Crystal record: CsRbBr2I4 (R-3m)

CsRbBr2I4 was modelled from RbBrCl2 (R-3m) by making a 1 + 1 superlattice of Rb and Cs (0001) planes (on the ordered crystal's own axes), then replacing Cl by I.

Method
HSE06: hybrid DFT (VASP), gave the structure
r2SCAN: meta-GGA DFT (VASP), relaxed for itself
PET-MAD-S 1.6: machine-learned potential, relaxed for itself

Computing times, on virtual CPUs of a shared AMD EPYC server
Method | k-points | One run
HSE06 (VASP) | 2×2×2 | 5.8 min on 1 CPU
r2SCAN (VASP) | 6×6×6 | 4 min on 8 CPUs
MS0 (VASP) | 6×6×6 | 3.1 min on 4 CPUs
r2SCAN+rVV10 (VASP) | 6×6×6 | 2.9 min on 8 CPUs
DD-r2SCANH (VASP) | 3×3×3 | 3 min on 16 CPUs
PET-MAD-S 1.6 | n/a | under 1 s on 1 CPU
One run is the wall time to compute the 8-atom cell from scratch, at fixed geometry with those k-points, plus any analysis of its bands, orbitals and charges, which differs between methods. One run of DD-r2SCANH (VASP) leaves out the run for its permittivity. Semilocal runs correct the energies, forces and stresses of HSE06 (VASP) for a coarse k-mesh, and a single run's time leaves them out.

Spin-orbit coupling is left out of the properties listed below, though the crystal holds I. The formation energy's elemental references include the Br2 molecule and the I2 molecule. The HSE06 k-mesh is coarse, which can put its gap about 0.1 eV off.

Properties
Band gap (eV): HSE06 gives 2.56, r2SCAN gives 1.79
Formation energy (eV/atom): HSE06 gives −0.901, r2SCAN gives −1.052, PET-MAD-S 1.6 gives −1.045
Volume per atom (Å³): HSE06 gives 46.62, r2SCAN gives 44.62, PET-MAD-S 1.6 gives 44.70
Bulk modulus (GPa): HSE06 gives 7, r2SCAN gives 9

In HSE06 the gap is indirect. Local-orbital LDA in the program SIESTA disagrees on the volume per atom, giving 36.35 Å³. The hybrid DD-r2SCANH in the program VASP disagrees on the band gap, giving 3.29 eV.

Stability
At 0 K, PBEsol in the program GPAW finds a vibration that is very soft or unstable.

Structure
The crystal is trigonal (R-3m). Its primitive cell in POSCAR format:
CsRbBr2I4
1.0
6.9738 0 0
3.4869 6.0395 0
-3.4869 2.0132 8.8553
I Br Cs Rb
4 2 1 1
Direct
0.2989 0.8506 0.4483
0.289 0.3555 0.9335
0.711 0.6445 0.0665
0.7011 0.1494 0.5517
0.496 0.252 0.244
0.504 0.748 0.756
0 0 0
0 0.5 0.5